Relaxed structures: Cd2SnGeP4

In Cd2SnGeP4, every Cd atom was replaced by Mg or Zn. Each began in the structure of Cd2SnGeP4, and the atoms and the lattice relaxed within its symmetry.

Cd2SnGeP4 (I-4), relaxed in PBEsol:
{"group": "I-4", "cell": {"a": 5.797, "c": 11.218}, "sites": [["Cd", "2a", 0, 0, 0], ["Cd", "2d", 0, 0.5, 0.75], ["Ge", "2c", 0, 0.5, 0.25], ["P", "8g", 0.2331, 0.2646, 0.3691], ["Sn", "2b", 0, 0, 0.5]]}

Cd2SnGeP4 (I-4), relaxed in r2SCAN+rVV10:
{"group": "I-4", "cell": {"a": 5.822, "c": 11.184}, "sites": [["Cd", "2a", 0, 0, 0], ["Cd", "2d", 0, 0.5, 0.75], ["Ge", "2c", 0, 0.5, 0.25], ["P", "8g", 0.2298, 0.2649, 0.3691], ["Sn", "2b", 0, 0, 0.5]]}

Mg2SnGeP4 (I-4), relaxed in r2SCAN+rVV10:
{"group": "I-4", "cell": {"a": 5.814, "c": 11.044}, "sites": [["Ge", "2c", 0, 0.5, 0.25], ["Mg", "2a", 0, 0, 0], ["Mg", "2d", 0, 0.5, 0.75], ["P", "8g", 0.2332, 0.2653, 0.3691], ["Sn", "2b", 0, 0, 0.5]]}

Zn2SnGeP4 (I-4), relaxed in r2SCAN:
{"group": "I-4", "cell": {"a": 5.548, "c": 11.039}, "sites": [["Ge", "2c", 0, 0.5, 0.25], ["P", "8g", 0.2349, 0.7584, 0.1306], ["Sn", "2b", 0, 0, 0.5], ["Zn", "2a", 0, 0, 0], ["Zn", "2d", 0, 0.5, 0.75]]}

Zn2SnGeP4 (I-4), relaxed in r2SCAN+rVV10:
{"group": "I-4", "cell": {"a": 5.529, "c": 11.004}, "sites": [["Ge", "2c", 0, 0.5, 0.25], ["P", "8g", 0.2349, 0.759, 0.1306], ["Sn", "2b", 0, 0, 0.5], ["Zn", "2a", 0, 0, 0], ["Zn", "2d", 0, 0.5, 0.75]]}

Zn2SnGeP4 (I-4), held on the lattice of Cd2SnGeP4, relaxed in r2SCAN:
{"group": "I-4", "cell": {"a": 5.844, "c": 11.23}, "sites": [["Ge", "2c", 0, 0.5, 0.25], ["P", "8g", 0.2351, 0.7529, 0.1302], ["Sn", "2b", 0, 0, 0.5], ["Zn", "2a", 0, 0, 0], ["Zn", "2d", 0, 0.5, 0.75]]}

Zn2SnGeP4 (I-4), held on the lattice of Cd2SnGeP4, relaxed in PBEsol:
{"group": "I-4", "cell": {"a": 5.797, "c": 11.218}, "sites": [["Ge", "2c", 0, 0.5, 0.25], ["P", "8g", 0.2353, 0.7563, 0.1302], ["Sn", "2b", 0, 0, 0.5], ["Zn", "2a", 0, 0, 0], ["Zn", "2d", 0, 0.5, 0.75]]}

Zn2SnGeP4 (I-4), held on the lattice of Cd2SnGeP4, relaxed in r2SCAN+rVV10:
{"group": "I-4", "cell": {"a": 5.822, "c": 11.184}, "sites": [["Ge", "2c", 0, 0.5, 0.25], ["P", "8g", 0.235, 0.7536, 0.1302], ["Sn", "2b", 0, 0, 0.5], ["Zn", "2a", 0, 0, 0], ["Zn", "2d", 0, 0.5, 0.75]]}
